Crystal record: CuAu3Ag2In4Sn2 (Fmm2)

This crystal was built from Au2AgIn2Sn (P-4m2; itself made from AuIn2 by substitution) by replacing 25% of the Au by Cu in an ordered pattern.

We optimised the atoms and lattice with plane-wave r2SCAN in our DFT code, keeping the symmetry. For comparison we relaxed it with PBEsol (VASP), the machine-learned potential PET-OMAD-S and LDA (our DFT code).

Computing times, on virtual CPUs of a shared AMD EPYC server
Method | k-points | One run
r2SCAN (our DFT code) | 5×5×5 | 2.2 min on 1 CPU
PBEsol (VASP) | 5×5×5 | not given
LDA (our DFT code) | 5×5×5 | 44 s on 1 CPU
r2SCAN+SOC (our DFT code) | 5×5×5 | 2.9 min on 2 CPUs
HSE06 (our DFT code) | 5×5×5 | 84 s on 8 CPUs
PET-OMAD-S | n/a | under 1 s on 1 CPU
One run is the wall time to compute the 12-atom cell from scratch, at fixed geometry with those k-points, plus any analysis of its bands, orbitals and charges, which differs between methods.

The density of states is a broadened average over interpolated bands, and can be 20% or more from the value at the Fermi level itself. The k-mesh alone can make changes of about 3% in the density of states, so its trend here is hardly resolved.

{"space_group": "Fmm2 (No. 42)", "abc_angstrom": [9.184, 9.227, 12.644], "angles": [90, 90, 90], "sites": [["Ag", "8c", 0, 0.2652, 0.0055], ["In", "8d", 0.261, 0, 0.0023], ["In", "8d", 0.2545, 0, 0.2472], ["Sn", "8c", 0, 0.2562, 0.2447], ["Cu", "4a", 0, 0, 0.6303], ["Au", "4a", 0, 0, 0.1219], ["Au", "8b", 0.25, 0.25, 0.3742]]}

Property | r2SCAN | PBEsol | PET-OMAD-S | LDA
Formation energy (eV/atom) | −0.117 | −0.106 | −0.095 | −0.113
Volume per atom (Å³) | 22.32 | 21.85 | 21.82 | 21.13
Bulk modulus (GPa) | n/a | n/a | 75 | n/a
Density of states within 0.4 eV of E_F (states/eV per atom) | 0.34 | 0.35 | n/a | 0.34

It has no band gap in r2SCAN, and the states at the Fermi level are mainly In p and Sn p. It has none in HSE06 either.

At 0 K, PET-OMAD-S finds no imaginary vibration in a supercell of 48 atoms.